Relaxed structures: Hf2TiPd2Ni2Sb4

In Hf2TiPd2Ni2Sb4, one Ni atom in 6 (site 1 of 2) was replaced by Co, Cu or Ag. All runs used one cell of 33 atoms, in which the atoms and the lattice relaxed.

Hf2TiPd2Ni2Sb4 (P1), relaxed in r2SCAN:
33
Lattice="6.7756 -4.0804 0.0064 -0.0366 4.0808 7.618 -6.7761 -8.1617 -0.0066" pbc="T T T"
Sb -2.015 -10.202 0.531
Sb -2.015 -6.121 0.531
Sb 4.761 -6.121 0.538
Pd -4.809 -6.121 1.012
Pd 1.967 -6.121 1.019
Pd 1.967 -2.04 1.019
Pd -2.626 -8.162 2.127
Pd -2.626 -4.081 2.127
Pd 4.15 -4.081 2.134
Sb 1.473 -8.161 2.622
Sb 1.473 -4.08 2.622
Sb 1.473 0 2.622
Hf -0.539 -10.201 3.142
Hf -0.538 -6.12 3.142
Hf -0.538 -2.04 3.142
Sb -2.144 -8.161 4.7
Sb -2.144 -4.08 4.7
Sb 4.632 -4.08 4.707
Ni 0.434 -8.161 4.946
Ni 0.434 -4.081 4.946
Ni 0.435 0 4.946
Ni -0.998 -6.121 5.814
Ni -0.997 -2.04 5.814
Ni 5.778 -2.04 5.821
Sb 1.551 -6.121 5.938
Sb 1.551 -2.04 5.938
Sb 1.551 2.041 5.938
Ti -3.633 -4.081 6.953
Ti 3.143 -4.081 6.96
Ti 3.143 0 6.96
Hf -0.051 -8.162 7.598
Hf -0.05 -4.081 7.598
Hf -0.05 0 7.599

Hf2TiPd2Ni2Sb4 (P1), relaxed in PBEsol:
33
Lattice="6.6812 -4.0546 0.0021 -0.0409 4.055 7.5785 -6.6817 -8.1099 -0.0024" pbc="T T T"
Sb -1.99 -10.137 0.52
Sb -1.99 -6.083 0.52
Sb 4.692 -6.082 0.523
Pd -4.742 -6.082 1.019
Pd 1.939 -6.082 1.021
Pd 1.939 -2.027 1.021
Pd -2.573 -8.11 2.104
Pd -2.573 -4.055 2.104
Pd 4.109 -4.055 2.106
Sb 1.478 -8.109 2.627
Sb 1.478 -4.055 2.627
Sb 1.478 0 2.627
Hf -0.532 -10.136 3.113
Hf -0.532 -6.082 3.113
Hf -0.532 -2.027 3.113
Sb -2.149 -8.109 4.668
Sb -2.149 -4.055 4.669
Sb 4.533 -4.054 4.671
Ni 0.422 -8.11 4.927
Ni 0.423 -4.055 4.927
Ni 0.423 0 4.927
Ni -1.012 -6.082 5.778
Ni -1.012 -2.028 5.778
Ni 5.67 -2.027 5.78
Sb 1.536 -6.082 5.898
Sb 1.537 -2.027 5.898
Sb 1.537 2.028 5.898
Ti -3.586 -4.055 6.927
Ti 3.095 -4.055 6.929
Ti 3.095 0 6.93
Hf -0.05 -4.055 7.576
Hf -0.05 0 7.576
Hf 6.632 0 7.578

Hf2TiPd2Ni2Sb4 (P1), relaxed in r2SCAN+rVV10:
33
Lattice="6.7376 -4.0622 0.0011 -0.0423 4.0626 7.5964 -6.7382 -8.1253 -0.0013" pbc="T T T"
Sb -2.001 -10.157 0.528
Sb -2.001 -6.094 0.528
Sb 4.737 -6.094 0.53
Pd -4.774 -6.094 1.018
Pd 1.963 -6.094 1.019
Pd 1.964 -2.031 1.019
Pd -2.616 -8.125 2.119
Pd -2.616 -4.063 2.119
Pd 4.122 -4.062 2.12
Sb 1.468 -8.125 2.623
Sb 1.468 -4.062 2.623
Sb 1.468 0 2.623
Hf -0.541 -10.155 3.13
Hf -0.54 -6.093 3.13
Hf -0.54 -2.03 3.13
Sb -2.148 -8.125 4.683
Sb -2.148 -4.062 4.683
Sb 4.59 -4.062 4.684
Ni 0.426 -8.125 4.933
Ni 0.426 -4.062 4.933
Ni 0.427 0 4.933
Ni -1.006 -6.094 5.798
Ni -1.006 -2.031 5.798
Ni 5.732 -2.031 5.799
Sb 1.541 -6.093 5.916
Sb 1.541 -2.031 5.916
Sb 1.541 2.032 5.916
Ti -3.615 -4.063 6.934
Ti 3.123 -4.062 6.935
Ti 3.123 0 6.935
Hf -0.051 -4.063 7.584
Hf -0.051 0 7.584
Hf 6.687 0 7.585

Hf2TiPd2Ni2Sb4 (P1), relaxed in HSE06:
33
Lattice="6.7517 -4.0673 -0.0189 -0.0649 4.0677 7.6132 -6.7523 -8.1355 0.0187" pbc="T T T"
Sb -2.01 -10.169 0.533
Sb -2.01 -6.102 0.533
Sb 4.742 -6.101 0.514
Pd -4.754 -6.102 1.047
Pd 1.998 -6.101 1.028
Pd 1.998 -2.034 1.028
Pd -2.652 -8.135 2.124
Pd -2.652 -4.068 2.124
Pd 4.1 -4.067 2.106
Sb 1.438 -8.135 2.612
Sb 1.438 -4.067 2.612
Sb 1.438 0 2.612
Hf -0.554 -10.168 3.149
Hf -0.554 -6.101 3.149
Hf -0.554 -2.033 3.149
Sb -2.156 -8.135 4.693
Sb -2.156 -4.067 4.693
Sb 4.596 -4.067 4.675
Ni 0.434 -8.135 4.94
Ni 0.434 -4.067 4.94
Ni 0.434 0 4.94
Ni -1.037 -6.101 5.823
Ni -1.037 -2.034 5.823
Ni 5.715 -2.033 5.804
Sb 1.519 -6.101 5.956
Sb 1.519 -2.033 5.956
Sb 1.519 2.034 5.956
Ti -3.624 -4.068 6.935
Ti 3.128 -4.068 6.917
Ti 3.128 0 6.917
Hf -0.082 -4.068 7.593
Hf -0.082 -0.001 7.593
Hf 6.67 0 7.574

Hf2TiPd2Ni2Sb4 (P1), relaxed in HISS:
33
Lattice="6.7406 -4.0559 -0.0304 -0.0778 4.0563 7.5851 -6.7411 -8.1126 0.0302" pbc="T T T"
Sb -2.012 -10.141 0.531
Sb -2.012 -6.084 0.531
Sb 4.729 -6.084 0.501
Pd 2 -6.084 1.024
Pd 2 -2.028 1.025
Pd -4.741 -6.084 1.055
Pd -2.662 -8.112 2.124
Pd -2.662 -4.056 2.125
Pd 4.079 -4.056 2.094
Sb 1.416 -8.112 2.593
Sb 1.416 -4.056 2.594
Sb 1.416 0 2.594
Hf -0.56 -10.14 3.145
Hf -0.56 -6.084 3.145
Hf -0.559 -2.028 3.145
Sb -2.141 -8.112 4.684
Sb -2.141 -4.056 4.684
Sb 4.6 -4.055 4.653
Ni 0.439 -8.112 4.917
Ni 0.439 -4.056 4.917
Ni 0.439 0 4.917
Ni -1.041 -6.084 5.809
Ni -1.041 -2.028 5.809
Ni 5.7 -2.028 5.779
Sb 1.5 -6.084 5.942
Sb 1.5 -2.028 5.942
Sb 1.5 2.028 5.942
Ti -3.626 -4.057 6.902
Ti 3.115 -4.057 6.871
Ti 3.115 0 6.871
Hf 6.638 0 7.526
Hf -0.103 -4.057 7.556
Hf -0.103 0 7.556

Co substituting for Ni (site 1 of 2) in Hf2TiPd2Ni2Sb4 (P1), 1 in 6, relaxed in r2SCAN:
33
Lattice="6.7796 -4.0724 -0.0138 -0.0593 4.0726 7.6103 -6.78 -8.1455 0.0138" pbc="T T T"
Sb -2.015 -10.197 0.537
Sb -2.024 -6.103 0.534
Sb 4.758 -6.1 0.539
Pd -4.806 -6.114 1.033
Pd 1.955 -6.102 1.001
Pd 1.971 -2.038 1
Pd -2.625 -8.149 2.117
Pd -2.655 -4.075 2.126
Pd 4.129 -4.068 2.137
Sb 1.454 -8.144 2.613
Sb 1.452 -4.067 2.613
Sb 1.503 -0.007 2.635
Hf -0.549 -6.105 3.142
Hf 6.259 -2.085 3.153
Hf -0.526 -1.992 3.17
Sb -2.146 -8.156 4.686
Sb -2.16 -4.063 4.69
Sb 4.625 -4.071 4.704
Ni 0.423 -8.138 4.945
Ni 0.415 -4.081 4.944
Co 0.417 0.001 4.945
Ni -1.023 -6.109 5.811
Ni -1.027 -2.044 5.826
Ni 5.755 -2.028 5.821
Sb 1.53 -6.108 5.938
Sb 1.528 -2.03 5.891
Sb 1.536 2.029 5.892
Ti -3.653 -4.089 6.945
Ti 3.107 -4.05 6.947
Ti 3.139 -0.005 6.924
Hf -0.082 -4.073 7.59
Hf -0.077 0.006 7.558
Hf -0.061 4.068 7.608

Co substituting for Ni (site 1 of 2) in Hf2TiPd2Ni2Sb4 (P1), 1 in 6, relaxed in PBEsol:
33
Lattice="6.6877 -4.0436 -0.0193 -0.0646 4.0442 7.5752 -6.6887 -8.0888 0.0192" pbc="T T T"
Hf 0.004 -0.005 0.016
Sb -1.988 -10.125 0.527
Sb -1.997 -6.06 0.523
Sb 4.693 -6.058 0.523
Pd -4.737 -6.071 1.042
Pd 1.936 -6.06 1.006
Pd 1.952 -2.024 1.006
Pd -2.577 -8.092 2.095
Pd -2.605 -4.046 2.104
Pd 4.082 -4.04 2.107
Sb 1.457 -8.087 2.623
Sb 1.453 -4.039 2.622
Sb 1.502 -0.007 2.644
Hf -0.521 -10.155 3.137
Hf -0.546 -6.063 3.115
Hf -0.525 -1.981 3.14
Sb -2.154 -8.099 4.655
Sb -2.167 -4.034 4.66
Sb 4.53 -4.042 4.666
Ni 0.407 -8.08 4.929
Ni 0.399 -4.052 4.927
Co 0.405 0.001 4.926
Ni -1.041 -6.066 5.779
Ni -1.041 -2.029 5.793
Ni 5.649 -2.013 5.783
Sb 1.514 -6.065 5.902
Sb 1.512 -2.016 5.857
Sb 1.52 2.016 5.859
Ti -3.606 -4.059 6.92
Ti 3.064 -4.023 6.914
Ti 3.091 -0.005 6.892
Hf -0.076 0.006 7.544
Hf -0.08 -4.045 7.574

Co substituting for Ni (site 1 of 2) in Hf2TiPd2Ni2Sb4 (P1), 1 in 6, relaxed in r2SCAN+rVV10:
33
Lattice="6.743 -4.053 -0.0197 -0.0657 4.0533 7.5904 -6.7436 -8.1069 0.0197" pbc="T T T"
Hf 0.004 -0.005 0.005
Sb -2 -10.148 0.534
Sb -2.009 -6.074 0.531
Sb 4.737 -6.071 0.53
Pd -4.771 -6.084 1.04
Pd 1.955 -6.074 1.003
Pd 1.97 -2.029 1.002
Pd -2.617 -8.11 2.109
Pd -2.646 -4.055 2.118
Pd 4.099 -4.049 2.122
Sb 1.449 -8.105 2.617
Sb 1.445 -4.048 2.616
Sb 1.495 -0.007 2.637
Hf -0.553 -6.076 3.131
Hf 6.218 -2.073 3.134
Hf -0.531 -1.984 3.157
Sb -2.151 -8.117 4.67
Sb 4.585 -4.052 4.681
Sb -2.164 -4.044 4.674
Ni 0.413 -8.099 4.934
Ni 0.405 -4.062 4.933
Co 0.408 0.001 4.932
Ni -1.031 -6.08 5.796
Ni -1.035 -2.034 5.81
Ni 5.711 -2.018 5.799
Sb 1.519 -6.079 5.918
Sb 1.517 -2.021 5.871
Sb 1.526 2.02 5.872
Ti -3.635 -4.07 6.926
Ti 3.089 -4.031 6.921
Ti 3.119 -0.005 6.899
Hf -0.077 0.006 7.547
Hf -0.082 -4.054 7.578

Co substituting for Ni (site 1 of 2) in Hf2TiPd2Ni2Sb4 (P1), 1 in 6, relaxed in HSE06:
33
Lattice="6.7581 -4.0595 -0.0376 -0.0857 4.06 7.5959 -6.759 -8.1204 0.0375" pbc="T T T"
Sb -2.015 -10.167 0.535
Sb -2.027 -6.084 0.529
Sb 4.735 -6.079 0.513
Pd 1.967 -6.082 1.003
Pd 1.984 -2.031 1.004
Pd -4.769 -6.097 1.064
Pd -2.642 -8.124 2.112
Pd -2.668 -4.061 2.122
Pd 4.092 -4.056 2.113
Sb 1.432 -8.118 2.601
Sb 1.428 -4.053 2.602
Sb 1.482 -0.009 2.632
Hf -0.561 -6.085 3.142
Hf 6.23 -2.083 3.135
Hf -0.536 -1.982 3.176
Sb -2.153 -8.133 4.678
Sb 4.589 -4.058 4.674
Sb -2.166 -4.048 4.684
Ni 0.427 -8.114 4.934
Ni 0.418 -4.068 4.935
Co 0.403 0.001 4.943
Ni -1.057 -6.091 5.808
Ni -1.059 -2.033 5.82
Ni 5.701 -2.024 5.794
Sb 1.501 -6.089 5.944
Sb 1.504 -2.019 5.885
Sb 1.512 2.018 5.887
Ti -3.655 -4.082 6.922
Ti 3.08 -4.032 6.904
Ti 3.122 -0.005 6.88
Hf -0.111 0.006 7.537
Hf -0.115 -4.059 7.573
Hf -0.091 4.054 7.595

Cu substituting for Ni (site 1 of 2) in Hf2TiPd2Ni2Sb4 (P1), 1 in 6, relaxed in r2SCAN:
33
Lattice="6.7572 -4.1038 0.0552 0.0179 4.1047 7.6348 -6.7598 -8.2118 -0.0543" pbc="T T T"
Hf -0.001 -4.114 0.045
Sb -2.035 -10.254 0.516
Sb -2.023 -6.155 0.519
Sb 4.739 -6.172 0.543
Pd -4.882 -6.142 0.958
Pd 1.915 -2.068 1.039
Pd 1.938 -6.159 1.053
Pd -2.558 -8.204 2.138
Pd -2.541 -4.097 2.141
Pd 4.208 -4.119 2.159
Sb 1.527 -8.209 2.642
Sb 1.497 0.005 2.582
Sb 1.53 -4.111 2.655
Hf -0.535 -10.217 3.1
Hf -0.509 -6.158 3.141
Hf -0.532 -2.096 3.1
Sb -2.104 -8.204 4.719
Sb -2.098 -4.108 4.729
Sb 4.629 -4.104 4.739
Cu 0.489 -0.001 4.932
Ni 0.473 -8.216 4.954
Ni 0.476 -4.099 4.963
Ni -0.956 -6.159 5.815
Ni 5.821 -2.076 5.83
Ni -0.94 -2.025 5.793
Sb 1.584 -6.157 5.944
Sb 1.595 -2.076 6.011
Sb 1.599 2.076 5.997
Ti -3.594 -4.081 6.983
Ti 3.18 -4.135 7.019
Ti 3.167 0.001 7.027
Hf -0.026 -8.207 7.589
Hf -0.006 -4.106 7.621

Cu substituting for Ni (site 1 of 2) in Hf2TiPd2Ni2Sb4 (P1), 1 in 6, relaxed in PBEsol:
33
Lattice="6.6743 -4.0717 0.0413 0.0025 4.0728 7.5924 -6.6769 -8.1477 -0.0406" pbc="T T T"
Hf -0.018 -8.146 0.005
Hf 0.002 -4.082 0.061
Sb -2.01 -10.174 0.507
Sb -1.999 -6.108 0.512
Sb 4.68 -6.122 0.523
Pd -4.796 -6.096 0.974
Pd 1.932 -6.112 1.05
Pd 1.907 -2.05 1.037
Pd -2.529 -8.141 2.115
Pd -2.515 -4.067 2.117
Pd 4.158 -4.085 2.123
Sb 1.52 -8.145 2.644
Sb 1.493 0.005 2.588
Sb 1.526 -4.079 2.657
Hf -0.532 -10.142 3.076
Hf -0.51 -6.109 3.111
Hf -0.528 -2.077 3.076
Sb -2.12 -8.14 4.685
Sb -2.114 -4.076 4.693
Sb 4.528 -4.072 4.692
Ni 0.451 -8.151 4.933
Ni 0.453 -4.066 4.942
Cu 0.459 -0.001 4.916
Ni -0.978 -6.111 5.779
Ni 5.713 -2.058 5.785
Ni -0.967 -2.012 5.761
Sb 1.564 -6.109 5.901
Sb 1.577 2.059 5.949
Sb 1.574 -2.059 5.964
Ti -3.56 -4.051 6.952
Ti 3.132 -4.1 6.976
Ti 3.118 0.002 6.983
Hf 6.642 0.005 7.608

Cu substituting for Ni (site 1 of 2) in Hf2TiPd2Ni2Sb4 (P1), 1 in 6, relaxed in r2SCAN+rVV10:
33
Lattice="6.7229 -4.0841 0.0424 0.0035 4.0849 7.6121 -6.7252 -8.1719 -0.0416" pbc="T T T"
Hf 0.003 -4.094 0.05
Sb -2.02 -10.205 0.516
Sb -2.009 -6.126 0.519
Sb 4.721 -6.141 0.531
Pd -4.828 -6.113 0.972
Pd 1.926 -2.057 1.037
Pd 1.948 -6.129 1.05
Pd -2.562 -8.165 2.129
Pd -2.546 -4.078 2.131
Pd 4.17 -4.099 2.138
Sb 1.51 -8.168 2.64
Sb 1.481 0.004 2.583
Sb 1.515 -4.091 2.654
Hf -0.539 -10.17 3.091
Hf -0.517 -6.129 3.13
Hf -0.537 -2.084 3.092
Sb -2.115 -8.165 4.702
Sb -2.109 -4.088 4.71
Sb 4.584 -4.084 4.709
Ni 0.458 -8.175 4.941
Cu 0.472 -0.001 4.923
Ni 0.46 -4.079 4.951
Ni -0.971 -6.129 5.8
Ni 5.772 -2.066 5.804
Ni -0.956 -2.016 5.78
Sb 1.569 -6.127 5.92
Sb 1.58 -2.066 5.986
Sb 1.583 2.066 5.971
Ti -3.583 -4.063 6.963
Ti 3.156 -4.113 6.987
Ti 3.143 0.001 6.995
Hf -0.034 -8.166 7.574
Hf -0.015 -4.087 7.605

Cu substituting for Ni (site 1 of 2) in Hf2TiPd2Ni2Sb4 (P1), 1 in 6, relaxed in HSE06:
33
Lattice="6.713 -4.1051 0.019 -0.0233 4.1056 7.6324 -6.7142 -8.2121 -0.0187" pbc="T T T"
Hf -0.006 -4.116 0.033
Sb -2.021 -10.255 0.529
Sb -2.012 -6.154 0.532
Sb 4.711 -6.176 0.519
Pd -4.795 -6.134 0.998
Pd 1.942 -2.076 1.046
Pd 1.973 -6.159 1.063
Pd -2.585 -8.204 2.137
Pd -2.57 -4.098 2.141
Pd 4.137 -4.121 2.12
Sb 1.44 0.005 2.542
Sb 1.472 -8.207 2.622
Sb 1.477 -4.113 2.64
Hf -0.551 -10.219 3.115
Hf -0.552 -2.099 3.118
Hf -0.53 -6.16 3.164
Sb -2.12 -8.209 4.721
Sb -2.115 -4.105 4.732
Sb 4.569 -4.106 4.701
Ni 0.469 -8.217 4.946
Cu 0.504 -0.001 4.918
Ni 0.47 -4.097 4.959
Ni -1.007 -6.159 5.83
Ni 5.733 -2.084 5.809
Ni -0.985 -2.018 5.811
Sb 1.541 -6.157 5.958
Sb 1.555 -2.082 6.035
Sb 1.56 2.081 6.015
Ti -3.586 -4.081 6.984
Ti 3.146 -4.136 6.977
Ti 3.133 0 6.992
Hf -0.08 -8.206 7.561
Hf -0.06 -4.106 7.604

Ag substituting for Ni (site 1 of 2) in Hf2TiPd2Ni2Sb4 (P1), 1 in 6, relaxed in r2SCAN:
33
Lattice="6.7468 -4.1258 0.0659 0.0265 4.1232 7.6977 -6.7504 -8.2571 -0.0586" pbc="T T T"
Hf -0.039 -8.281 0.012
Hf 0.022 -4.144 0.099
Sb -2.052 -10.314 0.524
Sb -2 -6.181 0.543
Sb 4.741 -6.218 0.548
Pd -4.857 -6.117 0.928
Pd 1.972 -6.189 1.127
Pd 1.934 -2.141 1.054
Pd -2.536 -8.245 2.146
Pd 4.203 -4.158 2.177
Pd -2.542 -4.114 2.17
Sb 1.482 0.012 2.428
Sb 1.508 -8.256 2.68
Sb 1.525 -4.135 2.718
Hf -0.557 -10.255 3.109
Hf -0.553 -2.131 3.105
Hf -0.514 -6.191 3.186
Sb -2.122 -8.244 4.746
Sb -2.103 -4.13 4.771
Sb 4.609 -4.131 4.767
Ag 0.629 -0.012 4.936
Ni 0.452 -8.248 4.984
Ni 0.461 -4.133 5.021
Ni -0.974 -6.192 5.865
Ni -0.954 -2.064 5.857
Ni 5.8 -2.058 5.877
Sb 1.577 -6.19 5.995
Sb 1.618 2.166 6.114
Sb 1.601 -2.174 6.178
Ti 3.224 -4.184 7.075
Ti -3.571 -4.073 7.056
Ti 3.182 -0.02 7.088
Hf -0.062 -8.235 7.613

Ag substituting for Ni (site 1 of 2) in Hf2TiPd2Ni2Sb4 (P1), 1 in 6, relaxed in PBEsol:
33
Lattice="6.6623 -4.0949 0.0568 0.0164 4.0927 7.6509 -6.6664 -8.1963 -0.0496" pbc="T T T"
Hf -0.032 -8.216 0.03
Hf 0.021 -4.114 0.116
Sb -2.028 -10.237 0.511
Sb 4.68 -6.169 0.53
Sb -1.977 -6.137 0.537
Pd -4.79 -6.079 0.941
Pd 1.912 -2.118 1.05
Pd 1.954 -6.146 1.121
Pd -2.496 -8.187 2.123
Pd -2.508 -4.083 2.141
Pd 4.161 -4.124 2.143
Sb 1.49 0.012 2.443
Sb 1.51 -8.197 2.681
Sb 1.53 -4.104 2.716
Hf -0.55 -10.186 3.081
Hf -0.543 -2.111 3.077
Hf -0.509 -6.143 3.153
Sb -2.131 -8.183 4.708
Sb -2.114 -4.1 4.73
Sb 4.51 -4.099 4.724
Ag 0.596 -0.012 4.922
Ni 0.435 -8.186 4.961
Ni 0.443 -4.101 4.993
Ni -0.991 -6.147 5.826
Ni -0.979 -2.051 5.821
Ni 5.694 -2.041 5.832
Sb 1.56 -6.144 5.949
Sb 1.583 -2.157 6.126
Sb 1.6 2.15 6.064
Ti 3.176 -4.153 7.036
Ti -3.529 -4.042 7.019
Ti 3.133 -0.018 7.04
Hf -0.062 -8.175 7.592

Ag substituting for Ni (site 1 of 2) in Hf2TiPd2Ni2Sb4 (P1), 1 in 6, relaxed in r2SCAN+rVV10:
33
Lattice="6.7116 -4.1066 0.0573 0.0167 4.1039 7.6741 -6.7148 -8.2181 -0.0501" pbc="T T T"
Hf -0.032 -8.24 0.02
Hf 0.027 -4.125 0.104
Sb -2.036 -10.264 0.521
Sb -1.985 -6.152 0.541
Sb 4.721 -6.189 0.538
Pd -4.818 -6.089 0.938
Pd 1.974 -6.161 1.125
Pd 1.936 -2.129 1.053
Pd -2.532 -8.206 2.138
Pd -2.54 -4.096 2.16
Pd 4.171 -4.137 2.158
Sb 1.475 0.012 2.432
Sb 1.5 -8.218 2.68
Sb 1.516 -4.115 2.716
Hf -0.558 -10.211 3.098
Hf -0.554 -2.119 3.094
Hf -0.518 -6.161 3.173
Sb -2.128 -8.206 4.727
Sb 4.565 -4.111 4.74
Sb -2.11 -4.11 4.751
Ag 0.61 -0.013 4.926
Ni 0.441 -8.21 4.971
Ni 0.449 -4.112 5.007
Ni -0.985 -6.163 5.848
Ni -0.967 -2.054 5.841
Ni 5.753 -2.049 5.853
Sb 1.563 -6.161 5.972
Sb 1.605 2.155 6.089
Sb 1.589 -2.163 6.152
Ti 3.203 -4.165 7.046
Ti -3.556 -4.052 7.035
Ti 3.161 -0.019 7.056
Hf -0.064 -8.196 7.598

Ag substituting for Ni (site 1 of 2) in Hf2TiPd2Ni2Sb4 (P1), 1 in 6, relaxed in HSE06:
33
Lattice="6.7047 -4.124 0.0344 -0.0092 4.1221 7.6932 -6.708 -8.2533 -0.0282" pbc="T T T"
Hf 0.024 -4.143 0.081
Sb -2.038 -10.303 0.539
Sb 4.712 -6.225 0.53
Sb -1.985 -6.176 0.552
Pd -4.785 -6.106 0.965
Pd 1.996 -6.189 1.134
Pd 1.958 -2.142 1.061
Pd -2.569 -8.234 2.148
Pd 4.138 -4.157 2.141
Pd -2.568 -4.118 2.171
Sb 1.424 0.016 2.39
Sb 1.457 -8.252 2.658
Sb 1.477 -4.136 2.696
Hf -0.574 -10.255 3.125
Hf -0.568 -2.128 3.118
Hf -0.534 -6.187 3.209
Sb -2.127 -8.246 4.75
Sb 4.557 -4.13 4.729
Sb -2.114 -4.116 4.774
Ag 0.647 -0.014 4.917
Ni 0.454 -8.247 4.976
Ni 0.46 -4.124 5.012
Ni -1.026 -6.184 5.881
Ni 5.718 -2.076 5.863
Ni -0.99 -2.044 5.87
Sb 1.532 -6.184 6.009
Sb 1.584 2.163 6.125
Sb 1.568 -2.174 6.193
Ti 3.192 -4.186 7.03
Ti -3.569 -4.069 7.052
Ti 3.163 -0.02 7.058
Hf -0.116 -8.236 7.581
Hf -0.061 -4.149 7.691

Ag substituting for Ni (site 1 of 2) in Hf2TiPd2Ni2Sb4 (P1), 1 in 6, relaxed in HISS:
33
Lattice="6.6868 -4.1202 0.0257 -0.0192 4.1178 7.6678 -6.6885 -8.243 -0.0202" pbc="T T T"
Hf 0.036 -4.142 0.06
Sb -2.039 -10.281 0.546
Sb -1.978 -6.168 0.544
Sb 4.7 -6.233 0.527
Pd -4.751 -6.088 0.97
Pd 1.989 -6.192 1.127
Pd 1.941 -2.136 1.061
Pd 4.123 -4.156 2.129
Pd -2.577 -8.213 2.151
Pd -2.574 -4.124 2.174
Sb 1.393 0.023 2.361
Sb 1.43 -8.241 2.645
Sb 1.463 -4.138 2.674
Hf -0.58 -10.237 3.124
Hf -0.565 -2.13 3.114
Hf -0.539 -6.179 3.21
Sb -2.112 -8.235 4.75
Sb 4.562 -4.132 4.709
Sb -2.097 -4.107 4.769
Ag 0.671 -0.015 4.889
Ni 0.455 -8.235 4.959
Ni 0.467 -4.12 4.987
Ni 5.697 -2.086 5.845
Ni -1.031 -6.168 5.871
Ni -0.979 -2.037 5.852
Sb 1.51 -6.175 5.996
Sb 1.564 2.166 6.108
Sb 1.559 -2.179 6.168
Ti 3.183 -4.182 6.985
Ti -3.581 -4.063 7.024
Ti 3.149 -0.024 7.044
Hf -0.154 -8.224 7.539
Hf -0.077 -4.143 7.659
